Monoclinic Ag2CuSiSSe3 from first principles

This crystal was modelled from Ag2CdSiSSe3 (Cm) by replacing Cd by Cu.

Structure relaxed by r2SCAN in our DFT code. Also run on that structure: the hybrid HSE06 (VASP). Relaxed separately: PBEsol (our DFT code) and the machine-learned potential PET-OMat-S.

Computing times, on virtual CPUs of a shared AMD EPYC server
Method | k-points | One run
r2SCAN (our DFT code) | 7×7×6 | 3.7 min on 1 CPU
PBEsol (our DFT code) | 7×7×6 | 1.8 min on 1 CPU
r2SCAN+SOC (our DFT code) | 7×7×6 | 3.1 min on 4 CPUs
HSE06 (VASP) | 6×6×6 | not given
PET-OMat-S | n/a | under 1 s on 1 CPU
One run is the wall time to compute the 8-atom cell from scratch, at fixed geometry with those k-points, plus any analysis of its bands, orbitals and charges, which differs between methods. HSE06 (VASP) takes its exact exchange from every second k-point along each axis.

The formation energy's elemental references include the S8 molecule. HSE06 tends to make a metal's bands too wide and its moments too large, so a GGA is often nearer to measurement. The density of states is a broadened average over interpolated bands, and can be 20% or more from the value at the Fermi level itself.

The crystal is monoclinic (Cm). Its primitive cell in POSCAR format:
Ag2CuSiSSe3
1.0
0.1006 -5.4461 0.0137
-5.4469 0.031 0.0137
2.6556 2.6897 -6.0729
Si S Se Ag Cu
1 1 3 2 1
Direct
0.9992 0.9992 0.4861
0.1318 0.1318 0.2868
0.6443 0.6443 0.265
0.8614 0.3454 0.7036
0.3454 0.8614 0.7036
0.7717 0.2336 0.9998
0.2336 0.7717 0.9998
0.4855 0.4855 0.4812

Property | Method and value
Formation energy (eV/atom) | r2SCAN gives −0.313, PBEsol gives −0.231, PET-OMat-S gives −0.255
Volume per atom (Å³) | r2SCAN gives 22.47, PBEsol gives 21.78, PET-OMat-S gives 23.01
Bulk modulus (GPa) | PET-OMat-S gives 57
Density of states at E_F (states/eV per atom) | r2SCAN gives 0.66, HSE06 gives 0.45, PBEsol gives 0.61
Highest phonon at Γ (cm⁻¹) | r2SCAN gives 462, PBEsol gives 452, PET-OMat-S gives 445

It has no band gap in r2SCAN. It has none in HSE06 either.

At 0 K, r2SCAN finds no imaginary vibration at the zone centre.